Relaxed structures: PdNiSi2

In PdNiSi2, one Pd atom in 8 was replaced by Fe, Co or Ag. All runs used one cell of 32 atoms, in which the atoms and the lattice relaxed.

PdNiSi2 (Pmn21), relaxed in PBEsol:
{"group": "Pmn2_1", "cell": {"a": 3.409, "b": 5.348, "c": 5.807}, "sites": [["Ni", "2a", 0, 0.756, 0.8076], ["Pd", "2a", 0, 0.2613, 0.6847], ["Si", "2a", 0, 0.4178, 0.0849], ["Si", "2a", 0, 0.9314, 0.4228]]}

Fe substituting for Pd in PdNiSi2 (Pmn21), 1 in 8, relaxed in r2SCAN:
32
Lattice="0 5.3746 5.8909 0 -5.3486 5.8668 6.693 -5.3616 -0.012" pbc="T T T"
Si 3.339 -3.094 0.467
Pd 1.59 -1.399 1.119
Ni 5.005 -4.037 1.808
Si 3.354 -0.395 2.507
Si 0 -0.243 2.608
Si 5.101 -2.335 3.428
Si 1.687 -2.23 3.419
Pd 3.316 -3.983 4.028
Fe 0 1.402 4.081
Ni 3.293 -6.684 4.712
Ni 0 -1.285 4.728
Ni 3.4 -1.322 4.724
Ni 0 4.051 4.734
Si 5.09 -4.938 5.366
Si 1.603 0.423 5.378
Si 1.664 -4.976 5.474
Si 5.029 0.386 5.486
Si 0 2.191 6.232
Si 3.354 -3.081 6.346
Si 0 -3.097 6.364
Pd 5.03 -6.702 6.944
Pd 5.103 -1.386 6.998
Pd 1.663 -1.341 6.956
Ni 1.688 -4.024 7.686
Ni 5.024 -4.029 7.653
Ni 1.669 1.333 7.665
Si 3.339 -0.382 8.386
Si 0 -0.317 8.379
Si 1.592 -2.322 9.306
Si 5.006 -2.217 9.298
Pd 3.377 -3.97 9.907
Pd 0 1.427 9.925

Fe substituting for Pd in PdNiSi2 (Pmn21), 1 in 8, relaxed in PBEsol:
32
Lattice="0 5.3632 5.8489 0 -5.3377 5.8255 6.6742 -5.3505 -0.0117" pbc="T T T"
Si 3.325 -3.085 0.473
Pd 1.579 -1.404 1.105
Ni 4.988 -4.036 1.805
Si 0 -0.241 2.58
Si 5.087 -2.327 3.412
Si 1.681 -2.226 3.405
Pd 3.309 -3.963 3.991
Fe 0 1.406 4.042
Ni 3.285 -6.658 4.691
Ni 0 -1.283 4.708
Ni 3.39 -1.307 4.703
Ni 0 4.056 4.712
Si 5.072 -4.941 5.312
Si 1.602 0.409 5.324
Si 1.661 -4.971 5.424
Si 5.013 0.38 5.436
Si 0 2.186 6.194
Si 0 -3.092 6.333
Si 3.349 -3.072 6.31
Pd 5.014 -6.699 6.887
Pd 5.095 -1.391 6.942
Pd 1.66 -1.348 6.899
Ni 1.686 -4.023 7.642
Ni 5.011 -4.028 7.609
Ni 1.663 1.322 7.621
Si 3.343 -5.724 8.301
Si 3.331 -0.374 8.312
Si 0 -0.314 8.309
Si 1.587 -2.314 9.249
Si 4.993 -2.213 9.242
Pd 3.366 -3.95 9.828
Pd 0 1.431 9.849

Co substituting for Pd in PdNiSi2 (Pmn21), 1 in 8, relaxed in r2SCAN:
32
Lattice="0 5.3638 5.8644 0 -5.3449 5.8468 6.7285 -5.3544 -0.0088" pbc="T T T"
Si 3.355 -3.101 0.479
Pd 1.622 -1.388 1.111
Ni 5.048 -4.034 1.813
Si 0 -0.26 2.593
Si 5.117 -2.322 3.42
Si 1.688 -2.224 3.408
Pd 3.336 -3.975 4.014
Co 0 1.399 4.055
Ni 3.32 -6.675 4.697
Ni 0 -1.286 4.717
Ni 3.408 -1.321 4.706
Ni 0 4.034 4.718
Si 5.115 -4.941 5.344
Si 1.672 -4.97 5.443
Si 1.614 0.413 5.353
Si 5.057 0.384 5.452
Si 0 2.203 6.22
Si 0 -3.097 6.339
Si 3.374 -3.092 6.334
Pd 5.048 -6.707 6.919
Pd 1.68 -1.353 6.927
Pd 5.106 -1.379 6.966
Ni 5.065 -4.027 7.622
Ni 1.663 1.327 7.631
Ni 1.68 -4.024 7.669
Si 3.375 -5.732 8.34
Si 3.353 -0.378 8.349
Si 0 -0.345 8.345
Si 1.611 -2.313 9.276
Si 5.04 -2.214 9.264
Pd 3.393 -3.965 9.87
Pd 0 1.414 9.88

Co substituting for Pd in PdNiSi2 (Pmn21), 1 in 8, relaxed in PBEsol:
32
Lattice="0 5.3504 5.8207 0 -5.3312 5.8029 6.719 -5.3408 -0.0089" pbc="T T T"
Si 3.347 -3.092 0.485
Pd 1.614 -1.395 1.096
Ni 5.037 -4.032 1.81
Si 0 -0.256 2.561
Si 5.11 -2.314 3.405
Si 1.685 -2.219 3.394
Pd 3.332 -3.953 3.976
Co 0 1.404 4.016
Ni 3.316 -6.647 4.674
Ni 0 -1.281 4.693
Ni 3.403 -1.306 4.683
Ni 0 4.039 4.693
Si 5.104 -4.938 5.287
Si 1.615 0.402 5.295
Si 1.671 -4.962 5.39
Si 5.048 0.379 5.399
Si 0 2.196 6.183
Si 0 -3.09 6.307
Si 3.372 -3.082 6.297
Pd 5.041 -6.7 6.858
Pd 1.678 -1.359 6.867
Pd 5.105 -1.385 6.907
Ni 1.682 -4.022 7.621
Ni 5.057 -4.025 7.576
Ni 1.662 1.316 7.585
Si 3.369 -5.711 8.262
Si 3.35 -0.371 8.271
Si 0 -0.34 8.27
Si 1.609 -2.304 9.217
Si 5.034 -2.209 9.206
Pd 3.387 -3.944 9.787
Pd 0 1.418 9.8

Ag substituting for Pd in PdNiSi2 (Pmn21), 1 in 8, relaxed in r2SCAN:
32
Lattice="0 5.3815 5.8697 0 -5.3907 5.8782 6.8386 -5.3861 0.0043" pbc="T T T"
Si 3.431 -3.137 0.485
Pd 1.728 -1.402 1.078
Ni 5.134 -4.068 1.782
Si 0 -0.442 2.459
Si 1.708 -2.261 3.419
Si 5.077 -2.198 3.419
Pd 3.449 -3.988 4.034
Ag 0 1.413 3.978
Ni 3.449 -6.709 4.747
Ni 0 -1.325 4.719
Ni 3.39 -1.323 4.743
Ni 0 4.044 4.718
Si 1.722 -5.017 5.43
Si 5.116 0.369 5.426
Si 5.106 -5.016 5.494
Si 1.733 0.37 5.49
Si 0 -3.149 6.35
Si 3.408 -3.141 6.358
Si 0 2.248 6.402
Pd 5.142 -6.799 6.98
Pd 1.697 -1.413 6.976
Pd 5.111 -1.406 6.952
Ni 1.705 -4.072 7.656
Ni 5.11 -4.066 7.689
Ni 1.729 1.32 7.685
Si 3.409 -5.76 8.379
Si 0 -0.396 8.396
Si 3.43 -0.374 8.374
Si 5.131 -2.266 9.293
Si 1.761 -2.203 9.293
Pd 3.389 -3.992 9.908
Pd 0 1.382 9.905

Ag substituting for Pd in PdNiSi2 (Pmn21), 1 in 8, relaxed in PBEsol:
32
Lattice="0 5.3578 5.8105 0 -5.3659 5.8179 6.8493 -5.3618 0.0037" pbc="T T T"
Si 3.435 -3.127 0.498
Pd 1.735 -1.406 1.06
Ni 5.146 -4.059 1.779
Si 0 -0.428 2.413
Si 1.71 -2.249 3.4
Si 5.087 -2.19 3.401
Ag 0 1.418 3.934
Pd 3.451 -3.959 3.985
Ni 3.453 -6.669 4.708
Ni 0 -1.307 4.686
Ni 3.397 -1.307 4.704
Ni 0 4.036 4.685
Si 1.723 -5 5.354
Si 5.116 -5.002 5.413
Si 1.733 0.36 5.41
Si 5.126 0.361 5.35
Si 0 -3.133 6.299
Si 3.414 -3.131 6.312
Si 0 2.245 6.354
Pd 5.145 -6.78 6.901
Pd 1.704 -1.418 6.897
Pd 5.114 -1.41 6.874
Ni 1.703 -4.063 7.593
Ni 5.126 -4.059 7.621
Ni 1.724 1.303 7.617
Si 3.416 -5.725 8.272
Si 0 -0.387 8.287
Si 3.433 -0.363 8.269
Si 5.139 -2.253 9.215
Si 1.762 -2.194 9.215
Pd 3.399 -3.963 9.799
Pd 0 1.388 9.796
